Relaxed structures: Ba2SrS3

In Ba2SrS3, every Sr atom was replaced by Mg, Ca or Cd. Each began in the structure of Ba2SrS3, and the atoms and the lattice relaxed within its symmetry.

Ba2SrS3 (Immm), relaxed in r2SCAN:
{"group": "Immm", "cell": {"a": 4.444, "b": 6.317, "c": 13.383}, "sites": [["Ba", "4i", 0, 0, 0.333], ["S", "2d", 0, 0.5, 0], ["S", "4j", 0, 0.5, 0.3421], ["Sr", "2a", 0, 0, 0]]}

Ba2MgS3 (Immm), unstable to distortion according to a learned potential, relaxed in r2SCAN:
{"group": "Immm", "cell": {"a": 4.168, "b": 6.241, "c": 12.875}, "sites": [["Ba", "4i", 0, 0, 0.3304], ["Mg", "2a", 0, 0, 0], ["S", "2d", 0, 0.5, 0], ["S", "4j", 0, 0.5, 0.3623]]}

Ba2CaS3 (Immm), relaxed in r2SCAN:
{"group": "Immm", "cell": {"a": 4.343, "b": 6.251, "c": 13.179}, "sites": [["Ba", "4i", 0, 0, 0.3322], ["Ca", "2a", 0, 0, 0], ["S", "2d", 0, 0.5, 0], ["S", "4j", 0, 0.5, 0.3502]]}

Ba2CdS3 (Immm), unstable to distortion according to a learned potential, relaxed in PBEsol:
{"group": "Immm", "cell": {"a": 4.214, "b": 6.203, "c": 12.631}, "sites": [["Ba", "4i", 0, 0, 0.3313], ["Cd", "2a", 0, 0, 0], ["S", "2d", 0, 0.5, 0], ["S", "4j", 0, 0.5, 0.3572]]}

Ba2CaS3 (Immm), held on the lattice of Ba2SrS3, relaxed in r2SCAN:
{"group": "Immm", "cell": {"a": 4.444, "b": 6.317, "c": 13.383}, "sites": [["Ba", "4i", 0, 0, 0.3333], ["Ca", "2a", 0, 0, 0], ["S", "2d", 0, 0.5, 0], ["S", "4j", 0, 0.5, 0.3496]]}
